Relaxed structures from a DFT study of Ce on Y's site in Y2O3 (Ia-3)

They can include metastable forms and reference structures, such as a clean host or a free molecule. Learned potentials proposed many of the starting structures, and made any amorphous part.

A periodic cell (CeO48Y31, charge +1), relaxed in r2SCAN:
80
Lattice="0 0 -10.6087 0 10.6087 0 10.6087 0 0" pbc="T T T"
Y 2.665 3.01 -10.6
O 3.807 1.377 -9.571
O 6.794 3.93 -9.567
O 1.492 6.685 -9.56
O 9.13 9.248 -9.573
O 9.57 1.476 -9.251
O 1.037 3.807 -9.234
O 6.344 6.797 -9.235
O 4.247 9.112 -9.232
O 6.684 1.05 -9.118
O 3.921 4.259 -9.124
O 9.227 6.359 -9.118
O 1.36 9.569 -9.132
Y 5.301 2.658 -8.298
Y 10.602 7.924 -8.279
Y 2.311 5.301 -7.954
Y 7.607 5.307 -7.953
Y 3.011 0.01 -7.944
Y 8.276 0.003 -7.927
Y 0.009 2.666 -7.6
Y 5.301 7.95 -7.612
O 1.377 1.039 -6.804
O 9.231 4.262 -6.802
O 3.923 6.347 -6.799
O 6.677 9.564 -6.798
O 4.259 1.489 -6.688
O 6.347 3.812 -6.686
O 1.043 6.794 -6.682
O 9.558 9.116 -6.687
O 9.113 1.38 -6.362
O 1.486 3.922 -6.351
O 6.795 6.683 -6.349
O 3.809 9.232 -6.349
Y -0.001 0.001 -5.307
Y 5.304 0 -5.306
Y 2.655 2.313 -5.309
Y 7.95 2.999 -5.309
Y 5.302 5.303 -5.307
Y 10.607 5.305 -5.306
Y 2.657 7.61 -5.305
Y 7.951 8.295 -5.306
O 6.797 1.377 -4.266
O 3.811 3.924 -4.264
O 9.117 6.686 -4.262
O 1.494 9.23 -4.253
O 1.049 1.494 -3.925
O 9.564 3.813 -3.932
O 4.259 6.796 -3.928
O 6.349 9.118 -3.925
O 3.929 1.044 -3.816
O 6.684 4.262 -3.815
O 1.376 6.346 -3.813
O 9.23 9.569 -3.809
Y 5.307 2.658 -3.003
Y 10.598 7.942 -3.014
Y 2.999 5.301 -2.661
Y 8.296 5.306 -2.659
Y 2.329 10.604 -2.686
Y 7.596 10.6 -2.67
Y 0.002 2.684 -2.333
Y 5.306 7.951 -2.316
O 9.247 1.038 -1.48
O 1.379 4.249 -1.497
O 6.685 6.349 -1.492
O 3.922 9.557 -1.496
O 6.356 1.495 -1.381
O 4.26 3.809 -1.379
O 9.568 6.803 -1.379
O 1.037 9.131 -1.363
O 9.114 3.924 -1.053
O 1.475 1.359 -1.038
O 3.812 6.678 -1.047
O 6.801 9.232 -1.044
Ce 10.608 -0.001 -0.002
Y 7.924 2.332 -0.007
Y 5.304 5.304 -0.004
Y 10.608 5.304 -0.003
Y 7.941 7.598 -0.011
Y 2.683 8.276 0
Y 5.304 10.607 -0.002

A periodic cell (CeO48Y31, charge -1, atomic moments summing to 1.5 μB), relaxed in r2SCAN:
80
Lattice="0 0 -10.6087 0 10.6087 0 10.6087 0 0" pbc="T T T"
Y 5.284 0.004 -10.606
Y 0.004 5.285 -10.607
Y 2.679 8.267 -10.593
O 3.783 1.38 -9.553
O 6.784 3.937 -9.565
O 1.502 6.649 -9.557
O 9.034 9.188 -9.423
O 9.473 1.542 -9.211
O 1.056 3.784 -9.231
O 6.343 6.805 -9.237
O 4.267 9.12 -9.215
O 6.648 1.054 -9.108
O 3.928 4.268 -9.124
O 9.236 6.329 -9.128
O 1.399 9.472 -9.069
Y 5.292 2.655 -8.298
Y 10.592 7.929 -8.271
Y 2.311 5.293 -7.956
Y 7.609 5.32 -7.974
Y 2.99 10.594 -7.951
Y 8.266 0.018 -7.931
Y 10.594 2.66 -7.619
Y 5.309 7.955 -7.614
O 1.379 1.057 -6.827
O 9.225 4.28 -6.798
O 3.926 6.342 -6.796
O 6.669 9.567 -6.783
O 4.266 1.487 -6.681
O 6.342 3.814 -6.684
O 1.046 6.786 -6.674
O 9.569 9.114 -6.673
O 6.797 6.682 -6.351
O 9.12 1.396 -6.342
O 1.485 3.93 -6.343
O 3.812 9.226 -6.331
Y 0.003 0.004 -5.326
Y 2.654 2.313 -5.317
Y 7.955 2.997 -5.301
Y 5.308 5.31 -5.302
Y 10.606 5.323 -5.292
Y 2.636 7.61 -5.291
Y 7.96 8.312 -5.309
Y 5.317 10.607 -5.288
O 6.804 1.374 -4.268
O 3.813 3.927 -4.268
O 9.101 6.697 -4.259
O 1.481 9.237 -4.282
O 1.054 1.503 -3.961
O 9.566 3.828 -3.94
O 4.258 6.799 -3.928
O 6.351 9.101 -3.914
O 9.22 9.611 -3.903
O 3.936 1.047 -3.825
O 6.682 4.26 -3.813
O 1.373 6.343 -3.805
Y 5.319 2.638 -3.001
Y 10.544 8.012 -2.957
Y 2.996 5.311 -2.655
Y 2.339 10.594 -2.682
Y 8.312 5.303 -2.65
Y 7.653 10.545 -2.599
Y 0.017 2.679 -2.344
Y 5.302 7.961 -2.299
O 9.186 1.188 -1.576
O 1.395 4.268 -1.492
O 6.697 6.351 -1.51
O 3.938 9.571 -1.497
O 6.329 1.483 -1.375
O 4.278 3.812 -1.385
O 9.61 6.708 -1.39
O 1.188 9.036 -1.424
O 1.54 1.399 -1.138
O 9.114 3.938 -1.04
O 3.828 6.671 -1.043
O 6.708 9.221 -0.999
Y 8.012 7.654 -0.066
Ce 10.543 10.543 -0.067
Y 7.929 2.34 -0.017
Y 2.659 2.991 -0.017
Y 5.323 5.319 -0.005

A periodic cell (CeO48Y31, atomic moments summing to 0.9 μB), relaxed in r2SCAN:
80
Lattice="0 0 -10.6087 0 10.6087 0 10.6087 0 0" pbc="T T T"
Y 7.945 7.601 -10.598
Y 2.679 8.274 -10.598
O 3.793 1.374 -9.57
O 6.784 3.931 -9.568
O 1.494 6.663 -9.565
O 9.056 9.197 -9.49
O 9.488 1.552 -9.199
O 1.04 3.794 -9.237
O 6.338 6.789 -9.227
O 4.281 9.111 -9.228
O 6.662 1.046 -9.115
O 3.922 4.262 -9.121
O 9.225 6.325 -9.114
O 1.411 9.488 -9.059
Y 5.293 2.65 -8.305
Y 10.594 7.927 -8.277
Y 2.305 5.295 -7.961
Y 7.602 5.299 -7.955
Y 8.273 0.013 -7.93
Y 3.007 10.597 -7.949
Y 10.596 2.662 -7.602
Y 5.308 7.952 -7.606
O 1.373 1.041 -6.816
O 9.222 4.269 -6.793
O 3.926 6.34 -6.804
O 6.676 9.564 -6.789
O 4.26 1.49 -6.687
O 6.339 3.806 -6.684
O 1.044 6.785 -6.68
O 9.561 9.113 -6.666
O 9.111 1.383 -6.328
O 1.488 3.924 -6.349
O 6.8 6.68 -6.343
O 3.817 9.223 -6.341
Y 5.303 -0.001 -5.307
Y 10.607 0 -5.307
Y 2.65 2.307 -5.316
Y 7.951 3.005 -5.301
Y 5.303 5.303 -5.307
Y 10.607 5.304 -5.308
Y 2.655 7.604 -5.311
Y 7.957 8.301 -5.298
O 6.788 1.384 -4.273
O 3.806 3.927 -4.27
O 9.118 6.685 -4.264
O 1.494 9.225 -4.286
O 1.046 1.495 -3.948
O 9.564 3.823 -3.933
O 4.268 6.801 -3.93
O 6.347 9.118 -3.926
O 3.93 1.044 -3.825
O 6.68 4.269 -3.81
O 1.384 6.338 -3.822
O 9.233 9.567 -3.797
Y 5.299 2.657 -3.007
Y 0.011 7.946 -3.011
Y 7.599 0.012 -2.665
Y 3.004 5.311 -2.658
Y 8.301 5.313 -2.652
Y 2.333 10.594 -2.684
Y 0.012 2.68 -2.337
Y 5.313 7.958 -2.309
O 9.196 1.12 -1.554
O 1.382 4.282 -1.501
O 6.684 6.347 -1.492
O 3.944 9.562 -1.498
O 6.325 1.497 -1.386
O 4.268 3.818 -1.388
O 9.565 6.815 -1.376
O 1.118 9.056 -1.414
O 1.551 1.411 -1.124
O 9.112 3.945 -1.048
O 3.823 6.678 -1.046
O 6.813 9.234 -1.044
Ce -0.001 0 -0.002
Y 5.303 0 -0.003
Y 7.926 2.334 -0.016
Y 2.661 3.008 -0.015
Y -0.001 5.304 -0.003
Y 5.303 5.304 -0.004

A periodic cell (CeO48Y31, charge +1), relaxed in r2SCAN:
80
Lattice="0 0 -10.6087 0 10.6087 0 10.6087 0 0" pbc="T T T"
O 3.803 1.367 -9.558
O 6.798 3.93 -9.565
O 1.486 6.69 -9.565
O 9.126 9.228 -9.565
O 9.566 1.492 -9.237
O 1.04 3.817 -9.234
O 6.339 6.805 -9.235
O 4.236 9.14 -9.214
O 6.676 1.047 -9.121
O 3.926 4.253 -9.123
O 9.224 6.346 -9.117
O 1.39 9.571 -9.11
Y 5.325 2.677 -8.311
Y 10.587 7.933 -8.296
Ce 2.983 0 -7.961
Y 8.303 -0.001 -7.959
Y 2.309 5.305 -7.959
Y 7.611 5.306 -7.958
Y 10.589 2.675 -7.622
Y 5.327 7.933 -7.606
O 1.392 1.035 -6.809
O 9.223 4.262 -6.803
O 3.926 6.356 -6.794
O 6.676 9.563 -6.796
O 4.239 1.468 -6.702
O 6.341 3.804 -6.684
O 1.041 6.794 -6.684
O 9.567 9.117 -6.68
O 9.126 1.38 -6.352
O 1.485 3.919 -6.351
O 3.799 9.243 -6.362
O 6.798 6.679 -6.35
Y 2.645 2.33 -5.277
Y 7.958 2.997 -5.303
Y 5.305 5.304 -5.301
Y 10.602 5.303 -5.304
Y 2.637 7.597 -5.294
Y 7.962 8.293 -5.306
Y 5.332 10.605 -5.278
Y 10.585 10.605 -5.282
O 6.8 1.375 -4.264
O 3.811 3.926 -4.261
O 9.115 6.682 -4.262
O 1.493 9.234 -4.266
O 1.047 1.499 -3.931
O 9.564 3.811 -3.93
O 4.258 6.796 -3.928
O 6.351 9.114 -3.929
O 3.93 1.048 -3.82
O 6.682 4.259 -3.815
O 1.378 6.345 -3.814
O 9.231 9.564 -3.812
Y 5.31 2.659 -2.995
Y 10.606 7.95 -2.997
Y 2.312 0 -2.654
Y 7.618 0.001 -2.655
Y 2.998 5.305 -2.654
Y 8.299 5.304 -2.653
Y 10.606 2.66 -2.312
Y 5.308 7.95 -2.314
O 9.23 1.046 -1.499
O 1.379 4.263 -1.495
O 6.682 6.35 -1.495
O 3.93 9.56 -1.49
O 6.351 1.492 -1.38
O 4.258 3.811 -1.381
O 9.564 6.799 -1.38
O 1.047 9.111 -1.378
O 1.493 1.376 -1.043
O 9.116 3.927 -1.046
O 3.811 6.682 -1.047
O 6.8 9.234 -1.048
Y 5.33 0.004 -0.029
Y 10.586 0.005 -0.027
Y 7.961 2.316 -0.004
Y 2.638 3.013 -0.014
Y 5.306 5.304 -0.009
Y 10.603 5.306 -0.006
Y 7.957 7.612 -0.006
Y 2.644 8.28 -0.033

A periodic cell (CeO48Y31, charge -1, atomic moments summing to 1.5 μB), relaxed in r2SCAN:
80
Lattice="0 0 -10.6087 0 10.6087 0 10.6087 0 0" pbc="T T T"
Y 0.002 5.315 -10.601
Y 5.3 5.308 -10.607
Y 7.968 7.608 -10.596
Y 5.305 10.594 -10.605
O 3.857 1.4 -9.618
O 6.795 3.923 -9.57
O 1.507 6.674 -9.576
O 9.105 9.234 -9.57
O 4.282 9.04 -9.267
O 1.335 9.548 -9.271
O 9.562 1.5 -9.245
O 1.039 3.81 -9.237
O 6.362 6.784 -9.23
O 6.686 1.04 -9.118
O 3.925 4.26 -9.12
O 9.242 6.343 -9.106
Y 5.296 2.644 -8.302
Y 0.055 7.998 -8.259
Y 2.298 5.295 -7.956
Y 7.613 5.31 -7.958
Y 8.297 10.606 -7.959
Ce 2.887 10.538 -7.904
Y 10.581 2.678 -7.615
Y 5.322 7.954 -7.6
O 1.335 1.173 -6.753
O 9.212 4.265 -6.787
O 3.916 6.342 -6.817
O 6.693 9.582 -6.8
O 6.349 3.821 -6.687
O 0.989 6.699 -6.697
O 9.498 9.094 -6.69
O 4.286 1.55 -6.627
O 9.105 1.373 -6.358
O 1.489 3.937 -6.334
O 6.795 6.68 -6.343
O 3.963 9.186 -6.248
Y 2.59 7.659 -5.382
Y 0.053 10.546 -5.363
Y 5.33 0.022 -5.293
Y 2.647 2.336 -5.279
Y 7.954 2.992 -5.307
Y 5.286 5.318 -5.31
Y 10.601 5.291 -5.296
Y 7.949 8.302 -5.301
O 9.1 6.674 -4.255
O 6.817 1.394 -4.24
O 3.813 3.943 -4.25
O 1.506 9.224 -4.205
O 1.048 1.483 -3.916
O 9.552 3.798 -3.918
O 4.256 6.811 -3.941
O 6.362 9.127 -3.914
O 3.936 1.06 -3.786
O 6.678 4.274 -3.815
O 1.369 6.347 -3.824
O 9.238 9.557 -3.818
Y 5.31 2.661 -2.989
Y -0.001 7.954 -3.003
Y 2.309 0.004 -2.651
Y 2.993 5.325 -2.67
Y 7.622 10.606 -2.658
Y 8.299 5.301 -2.649
Y 0 2.65 -2.316
Y 5.305 7.955 -2.324
O 9.217 1.06 -1.514
O 1.377 4.268 -1.505
O 6.684 6.344 -1.493
O 3.933 9.562 -1.505
O 6.346 1.488 -1.378
O 4.263 3.821 -1.383
O 9.566 6.797 -1.377
O 1.03 9.115 -1.409
O 3.818 6.675 -1.06
O 1.482 1.386 -1.042
O 9.115 3.928 -1.035
O 6.811 9.223 -1.048
Y 7.95 2.308 -0.004
Y 2.654 2.996 -0.006
Y 2.644 8.285 -0.039
Y 10.578 10.603 -0.041

A periodic cell (CeO48Y31, charge -3), relaxed in r2SCAN:
80
Lattice="0 0 -10.6087 0 10.6087 0 10.6087 0 0" pbc="T T T"
Y 10.604 5.347 -10.608
Y 7.989 7.632 -10.58
Y 0.081 0.117 -10.539
Y 2.546 2.908 -10.489
O 3.954 1.394 -9.662
O 6.783 3.925 -9.575
O 1.515 6.688 -9.591
O 9.14 9.258 -9.545
O 4.291 9.051 -9.282
O 1.393 9.482 -9.283
O 9.437 1.537 -9.243
O 0.964 3.947 -9.223
O 6.355 6.791 -9.235
O 6.677 1.023 -9.123
O 3.907 4.25 -9.109
O 9.221 6.347 -9.121
Y 5.296 2.634 -8.318
Y 0.095 8.032 -8.231
Y 2.28 5.298 -7.963
Y 7.629 5.3 -7.964
Ce 2.82 10.604 -7.963
Y 8.285 10.603 -7.963
Y 0.096 2.566 -7.697
Y 5.296 7.965 -7.61
O 9.221 4.253 -6.806
O 3.908 6.348 -6.82
O 6.677 9.573 -6.805
O 6.355 3.806 -6.693
O 0.967 6.653 -6.705
O 9.438 9.059 -6.684
O 1.393 1.117 -6.644
O 4.29 1.548 -6.643
O 9.139 1.34 -6.38
O 6.782 6.671 -6.353
O 1.515 3.91 -6.337
O 3.955 9.202 -6.266
Y 2.547 7.689 -5.436
Y 0.084 10.478 -5.39
Y 5.324 0.015 -5.313
Y 2.655 2.323 -5.267
Y 7.99 2.966 -5.349
Y 5.279 5.313 -5.316
Y 10.603 5.252 -5.32
Y 7.94 8.279 -5.298
O 6.839 1.38 -4.257
O 9.104 6.651 -4.263
O 3.825 3.936 -4.243
O 1.512 9.198 -4.166
O 1.062 1.479 -3.919
O 9.546 3.785 -3.932
O 4.281 6.795 -3.938
O 6.362 9.132 -3.917
O 3.961 1.051 -3.793
O 6.687 4.263 -3.831
O 1.365 6.329 -3.825
O 9.24 9.511 -3.811
Y 5.318 2.656 -2.985
Y 0.012 7.952 -2.978
Y 2.991 5.298 -2.659
Y 8.292 5.299 -2.659
Y 2.318 10.604 -2.659
Y 7.666 10.603 -2.66
Y 0.013 2.646 -2.34
Y 5.318 7.942 -2.335
O 9.239 1.088 -1.509
O 1.365 4.27 -1.495
O 6.686 6.336 -1.487
O 3.96 9.547 -1.523
O 6.363 1.467 -1.402
O 4.284 3.805 -1.383
O 9.545 6.813 -1.386
O 1.062 9.116 -1.398
O 1.511 1.399 -1.15
O 9.104 3.946 -1.053
O 3.825 6.662 -1.075
O 6.84 9.218 -1.064
Y 2.657 8.276 -0.051
Y 7.941 2.318 -0.021
Y 5.279 5.284 -0.003
Y 5.326 10.583 -0.007

A periodic cell (CeO48Y31, charge -3, atomic moments summing to 1.4 μB), relaxed in r2SCAN:
80
Lattice="0 0 -10.6087 0 10.6087 0 10.6087 0 0" pbc="T T T"
Y 0.047 0.078 -10.567
Y 7.926 2.32 -10.595
Y 0.011 5.345 -10.589
Y 7.976 7.633 -10.589
Y 5.329 10.606 -10.605
Y 2.58 2.969 -10.541
O 3.937 1.435 -9.694
O 6.772 3.939 -9.571
O 1.526 6.676 -9.58
O 9.123 9.256 -9.555
O 4.299 9.056 -9.286
O 1.346 9.481 -9.264
O 9.481 1.522 -9.23
O 0.973 3.908 -9.21
O 3.892 4.328 -9.232
O 6.365 6.798 -9.243
O 6.674 1.034 -9.104
O 9.231 6.36 -9.108
Y 5.207 2.717 -8.266
Y 0.073 7.978 -8.252
Ce 2.875 0.008 -7.967
Y 7.622 5.302 -7.959
Y 8.282 10.607 -7.956
Y 2.334 5.208 -7.879
Y 0.045 2.612 -7.64
Y 5.313 7.965 -7.605
O 9.211 4.26 -6.8
O 3.899 6.422 -6.841
O 6.699 9.559 -6.79
O 1.356 1.125 -6.666
O 6.414 3.793 -6.7
O 0.994 6.675 -6.685
O 9.494 9.076 -6.679
O 4.367 1.426 -6.647
O 9.119 1.353 -6.358
O 6.779 6.659 -6.357
O 1.378 3.906 -6.268
O 3.951 9.185 -6.236
Y 2.723 2.376 -5.365
Y 5.203 5.237 -5.392
Y 2.586 7.663 -5.382
Y 7.968 2.979 -5.321
Y 10.572 5.285 -5.304
Y 7.945 8.274 -5.307
Y 0.06 10.546 -5.343
Y 5.334 10.597 -5.284
O 6.839 1.374 -4.233
O 3.797 3.926 -4.178
O 9.086 6.675 -4.237
O 1.503 9.218 -4.188
O 4.247 6.791 -3.954
O 1.051 1.5 -3.919
O 9.529 3.805 -3.912
O 6.39 9.106 -3.906
O 3.955 1.06 -3.803
O 6.663 4.258 -3.832
O 1.345 6.348 -3.805
O 9.241 9.542 -3.807
Y 5.308 2.661 -2.977
Y 0.002 7.964 -2.974
Y 2.316 0.023 -2.671
Y 2.984 5.315 -2.659
Y 8.273 5.3 -2.653
Y 7.653 10.606 -2.645
Y 0.003 2.654 -2.332
Y 5.303 7.948 -2.347
O 9.237 1.074 -1.49
O 1.36 4.275 -1.49
O 6.685 6.361 -1.506
O 3.948 9.564 -1.526
O 6.367 1.484 -1.387
O 4.271 3.817 -1.389
O 9.55 6.812 -1.375
O 1.044 9.137 -1.396
O 1.497 1.402 -1.114
O 3.822 6.685 -1.082
O 6.827 9.225 -1.056
O 9.095 3.946 -1.034
Y 5.291 5.302 -0.025
Y 2.648 8.28 -0.041

A periodic cell (CeO48Y31, charge -3, atomic moments summing to 2.6 μB), relaxed in r2SCAN:
80
Lattice="0 0 -10.6087 0 10.6087 0 10.6087 0 0" pbc="T T T"
Y 0.053 0.082 -10.559
Y 7.927 2.32 -10.595
Y 0.009 5.334 -10.591
Y 7.978 7.637 -10.592
Y 5.319 10.606 -10.604
Y 2.587 2.963 -10.549
O 3.928 1.428 -9.678
O 6.775 3.941 -9.569
O 1.522 6.669 -9.583
O 9.117 9.254 -9.553
O 4.291 9.057 -9.284
O 1.348 9.468 -9.258
O 9.469 1.527 -9.228
O 0.987 3.902 -9.213
O 3.897 4.311 -9.211
O 6.366 6.801 -9.241
O 6.669 1.034 -9.104
O 9.236 6.359 -9.11
Y 5.219 2.707 -8.265
Y 0.073 7.978 -8.252
Y 7.628 5.304 -7.96
Ce 2.871 10.606 -7.962
Y 8.279 10.606 -7.959
Y 2.336 5.227 -7.889
Y 0.04 2.614 -7.646
Y 5.306 7.969 -7.604
O 9.222 4.258 -6.805
O 3.901 6.426 -6.835
O 6.696 9.562 -6.789
O 1.36 1.134 -6.674
O 6.422 3.794 -6.7
O 0.998 6.683 -6.682
O 9.491 9.074 -6.679
O 4.348 1.446 -6.645
O 9.117 1.351 -6.36
O 6.782 6.663 -6.365
O 1.397 3.912 -6.283
O 3.944 9.197 -6.24
Y 2.714 2.377 -5.351
Y 5.212 5.242 -5.386
Y 2.589 7.67 -5.384
Y 7.972 2.977 -5.321
Y 10.585 5.285 -5.305
Y 7.941 8.274 -5.302
Y 0.06 10.548 -5.349
Y 5.328 10.607 -5.289
O 6.837 1.376 -4.234
O 3.8 3.927 -4.171
O 9.093 6.675 -4.243
O 1.502 9.22 -4.193
O 4.237 6.792 -3.951
O 1.05 1.497 -3.924
O 9.534 3.808 -3.914
O 6.383 9.112 -3.909
O 3.955 1.06 -3.802
O 6.667 4.248 -3.827
O 1.35 6.35 -3.804
O 9.239 9.546 -3.811
Y 5.306 2.657 -2.972
Y 0.001 7.969 -2.975
Y 2.315 0.021 -2.672
Y 2.983 5.311 -2.654
Y 8.273 5.305 -2.659
Y 7.652 10.606 -2.645
Y 5.306 7.943 -2.35
Y 0.002 2.649 -2.335
O 9.234 1.075 -1.493
O 1.356 4.271 -1.494
O 6.683 6.354 -1.501
O 3.947 9.558 -1.527
O 6.364 1.483 -1.384
O 4.267 3.809 -1.376
O 9.553 6.81 -1.376
O 1.05 9.134 -1.399
O 1.5 1.403 -1.125
O 3.825 6.681 -1.08
O 6.821 9.224 -1.057
O 9.092 3.946 -1.04
Y 5.288 5.304 -0.012
Y 2.647 8.274 -0.04

A periodic cell (CeO48Y31, charge -2, atomic moments summing to 0.9 μB), relaxed in r2SCAN:
80
Lattice="0 0 -10.6087 0 10.6087 0 10.6087 0 0" pbc="T T T"
Y 0.041 0.068 -10.573
Y 5.281 5.296 -10.602
Y 10.602 5.333 -10.604
Y 7.971 7.623 -10.591
Y 2.59 2.95 -10.54
O 3.951 1.413 -9.673
O 6.792 3.931 -9.575
O 1.506 6.682 -9.58
O 9.117 9.247 -9.553
O 4.298 9.052 -9.287
O 1.349 9.479 -9.262
O 9.484 1.519 -9.234
O 0.986 3.912 -9.225
O 6.355 6.791 -9.228
O 6.684 1.028 -9.12
O 3.913 4.259 -9.102
O 9.226 6.354 -9.113
Y 5.309 2.646 -8.317
Y 0.056 7.998 -8.249
Y 2.285 5.301 -7.958
Y 7.621 5.304 -7.961
Ce 2.853 10.608 -7.955
Y 8.285 10.607 -7.955
Y 0.045 2.612 -7.658
Y 5.295 7.964 -7.605
O 9.226 4.253 -6.803
O 3.908 6.348 -6.809
O 6.679 9.572 -6.799
O 1.346 1.127 -6.656
O 6.356 3.82 -6.688
O 0.982 6.684 -6.692
O 9.472 9.078 -6.682
O 4.297 1.561 -6.638
O 9.117 1.352 -6.36
O 1.508 3.924 -6.333
O 6.786 6.678 -6.347
O 3.943 9.193 -6.244
Y 2.575 7.664 -5.388
Y 0.05 10.522 -5.352
Y 5.322 0.018 -5.301
Y 2.646 2.324 -5.266
Y 7.971 2.981 -5.33
Y 5.283 5.314 -5.31
Y 10.604 5.267 -5.306
Y 7.94 8.289 -5.295
O 9.103 6.663 -4.261
O 6.826 1.388 -4.249
O 3.818 3.938 -4.245
O 1.504 9.207 -4.184
O 1.044 1.477 -3.91
O 9.546 3.793 -3.924
O 4.262 6.796 -3.933
O 6.359 9.127 -3.915
O 3.945 1.054 -3.79
O 6.678 4.267 -3.819
O 1.366 6.336 -3.815
O 9.235 9.532 -3.81
Y 5.309 2.656 -2.981
Y 0.001 7.954 -2.982
Y 2.312 0.002 -2.651
Y 2.99 5.299 -2.653
Y 8.291 5.302 -2.654
Y 7.644 10.606 -2.658
Y 0.004 2.649 -2.324
Y 5.309 7.945 -2.328
O 9.234 1.069 -1.502
O 1.363 4.269 -1.494
O 6.678 6.335 -1.487
O 3.945 9.549 -1.517
O 6.367 1.482 -1.395
O 4.266 3.806 -1.371
O 9.548 6.807 -1.38
O 1.045 9.121 -1.395
O 1.499 1.395 -1.11
O 3.817 6.668 -1.065
O 6.828 9.217 -1.065
O 9.104 3.938 -1.047
Y 7.947 2.313 -0.006
Y 2.65 8.279 -0.036
Y 5.327 10.59 -0.013

A periodic cell (CeO48Y31, charge -2, atomic moments summing to 2 μB), relaxed in r2SCAN:
80
Lattice="0 0 -10.6087 0 10.6087 0 10.6087 0 0" pbc="T T T"
Y 0.044 0.074 -10.57
Y 5.281 5.297 -10.605
Y 7.97 7.627 -10.589
Y 2.584 2.95 -10.537
O 3.949 1.419 -9.689
O 6.787 3.929 -9.572
O 1.508 6.684 -9.583
O 9.115 9.253 -9.556
O 4.295 9.054 -9.28
O 1.345 9.479 -9.261
O 9.482 1.524 -9.234
O 0.981 3.92 -9.225
O 6.353 6.79 -9.229
O 6.682 1.034 -9.118
O 3.909 4.261 -9.107
O 9.225 6.355 -9.113
Y 5.299 2.643 -8.316
Y 0.05 7.996 -8.258
Ce 2.865 0.004 -7.961
Y 8.286 0 -7.959
Y 2.283 5.304 -7.958
Y 7.62 5.305 -7.959
Y 0.052 2.613 -7.661
Y 5.301 7.966 -7.601
O 9.225 4.254 -6.804
O 3.91 6.347 -6.812
O 6.682 9.576 -6.801
O 1.345 1.131 -6.654
O 6.352 3.817 -6.691
O 0.983 6.69 -6.693
O 9.482 9.086 -6.683
O 4.295 1.554 -6.637
O 9.115 1.357 -6.361
O 1.507 3.925 -6.333
O 6.787 6.678 -6.345
O 3.947 9.19 -6.234
Y 2.585 7.657 -5.38
Y 5.323 0.018 -5.301
Y 2.647 2.328 -5.268
Y 7.971 2.982 -5.329
Y 5.28 5.311 -5.314
Y 10.603 5.272 -5.31
Y 7.944 8.294 -5.301
Y 0.046 10.534 -5.348
O 9.102 6.667 -4.261
O 6.826 1.389 -4.247
O 3.816 3.939 -4.244
O 1.5 9.211 -4.194
O 1.048 1.483 -3.91
O 9.546 3.796 -3.926
O 4.264 6.798 -3.934
O 6.364 9.127 -3.916
O 3.944 1.057 -3.791
O 6.678 4.271 -3.822
O 1.362 6.338 -3.814
O 9.235 9.538 -3.809
Y 5.309 2.66 -2.981
Y 0.002 7.958 -2.983
Y 2.311 0 -2.654
Y 7.645 0 -2.655
Y 2.989 5.305 -2.655
Y 8.291 5.304 -2.654
Y 0.002 2.651 -2.325
Y 5.308 7.95 -2.328
O 9.235 1.071 -1.5
O 1.362 4.271 -1.497
O 6.678 6.339 -1.489
O 3.944 9.552 -1.516
O 6.364 1.483 -1.394
O 4.263 3.811 -1.375
O 9.545 6.812 -1.382
O 1.045 9.125 -1.397
O 1.499 1.397 -1.114
O 3.816 6.67 -1.064
O 6.826 9.22 -1.064
O 9.103 3.942 -1.046
Y 7.945 2.315 -0.009
Y 10.604 5.338 0.001
Y 2.647 8.283 -0.04
Y 5.325 10.591 -0.008

A periodic cell (CeO48Y31, atomic moments summing to 0.9 μB), relaxed in r2SCAN:
80
Lattice="0 0 -10.6087 0 10.6087 0 10.6087 0 0" pbc="T T T"
O 3.861 1.409 -9.625
O 6.797 3.925 -9.571
O 1.486 6.671 -9.575
O 9.089 9.223 -9.571
O 4.275 9.058 -9.272
O 9.568 1.492 -9.237
O 1.039 3.807 -9.231
O 6.348 6.79 -9.231
O 1.319 9.514 -9.179
O 6.686 1.039 -9.119
O 3.924 4.269 -9.119
O 9.221 6.331 -9.125
Y 5.31 2.66 -8.31
Y 10.58 7.935 -8.311
Y 8.3 0 -7.96
Y 2.304 5.305 -7.96
Y 7.602 5.306 -7.96
Ce 2.955 10.606 -7.946
Y 10.58 2.676 -7.61
Y 5.313 7.95 -7.608
O 9.219 4.278 -6.794
O 3.923 6.343 -6.799
O 6.686 9.572 -6.8
O 1.312 1.099 -6.742
O 6.349 3.82 -6.687
O 1.042 6.807 -6.688
O 9.569 9.12 -6.681
O 4.277 1.557 -6.643
O 9.087 1.388 -6.349
O 1.484 3.943 -6.343
O 6.795 6.684 -6.347
O 3.863 9.196 -6.291
Y 5.313 0.013 -5.297
Y 10.575 0.018 -5.281
Y 2.64 2.332 -5.282
Y 7.95 3.01 -5.3
Y 5.3 5.305 -5.306
Y 10.602 5.314 -5.307
Y 2.654 7.601 -5.292
Y 7.952 8.306 -5.309
O 6.8 1.388 -4.258
O 3.809 3.935 -4.256
O 9.107 6.686 -4.266
O 1.482 9.237 -4.278
O 1.036 1.499 -3.906
O 9.567 3.815 -3.926
O 4.265 6.792 -3.923
O 6.346 9.121 -3.929
O 3.924 1.053 -3.8
O 6.678 4.269 -3.811
O 1.373 6.346 -3.811
O 9.218 9.563 -3.804
Y 5.306 2.658 -2.993
Y 10.603 7.953 -3.006
Y 2.303 0.001 -2.657
Y 7.603 0.004 -2.655
Y 2.995 5.306 -2.654
Y 8.299 5.305 -2.655
Y 10.6 2.655 -2.301
Y 5.303 7.957 -2.313
O 9.219 1.044 -1.504
O 1.374 4.262 -1.5
O 6.678 6.344 -1.5
O 3.923 9.563 -1.508
O 6.344 1.492 -1.381
O 4.261 3.817 -1.383
O 9.564 6.797 -1.382
O 1.033 9.113 -1.405
O 3.81 6.675 -1.053
O 6.804 9.224 -1.055
O 1.483 1.373 -1.032
O 9.108 3.926 -1.042
Y 7.951 2.304 -0.003
Y 2.651 3.006 -0.01
Y 5.301 5.306 -0.004
Y 10.605 5.299 -0.005
Y 7.947 7.602 -0.005
Y 2.641 8.282 -0.034
Y 5.314 10.598 -0.013
Y 10.577 10.593 -0.027
